Relaxed structures: CoNiB2

The amount of Au in CoNiB2 was varied, by putting it in place of one Co atom in cells of 24 and 16 atoms. In each cell the atoms and the lattice relaxed.

Au substituting for Co in CoNiB2 (Amm2), 16.7% Au, relaxed in PBEsol (GPAW):
{"group": "Imm2", "cell": {"a": 5.983, "b": 8.9, "c": 7.306}, "sites": [["Au", "2b", 0, 0.5, 0.5903], ["B", "2a", 0, 0, 0.8211], ["B", "2b", 0, 0.5, 0.2916], ["B", "4c", 0.246, 0, 0.6765], ["B", "4d", 0, 0.1643, 0.3232], ["B", "4d", 0, 0.3227, 0.8279], ["B", "8e", 0.2426, 0.1773, 0.1835], ["Co", "2a", 0, 0, 0.1109], ["Co", "4d", 0, 0.1645, 0.6066], ["Co", "4d", 0, 0.3301, 0.1052], ["Ni", "4c", 0.2499, 0.5, 0.8965], ["Ni", "8e", 0.2444, 0.1675, 0.895]]}

Au substituting for Co in CoNiB2 (Amm2), 25% Au, relaxed in PBEsol (GPAW):
16
Lattice="2.9961 -1.4868 3.6835 -2.9961 1.4868 3.6835 -0.021 -5.9909 0" pbc="T T T"
Ni 0.008 -2.934 1.092
Ni 0.069 -0.067 1.066
Au -1.516 -4.499 2.472
Co 1.454 -4.43 2.637
Co 1.526 -1.55 2.637
Co -1.506 -1.503 2.64
B 0.027 -2.895 3.196
B 0.016 -0.128 3.176
B 1.48 -5.985 3.994
B 1.49 -2.99 4.229
B -1.538 -2.905 4.267
B -1.474 -0.102 4.267
Ni -0.085 -4.426 4.749
Ni -0.024 -1.559 4.776
B -0.032 -4.365 6.859
B -0.043 -1.598 6.879
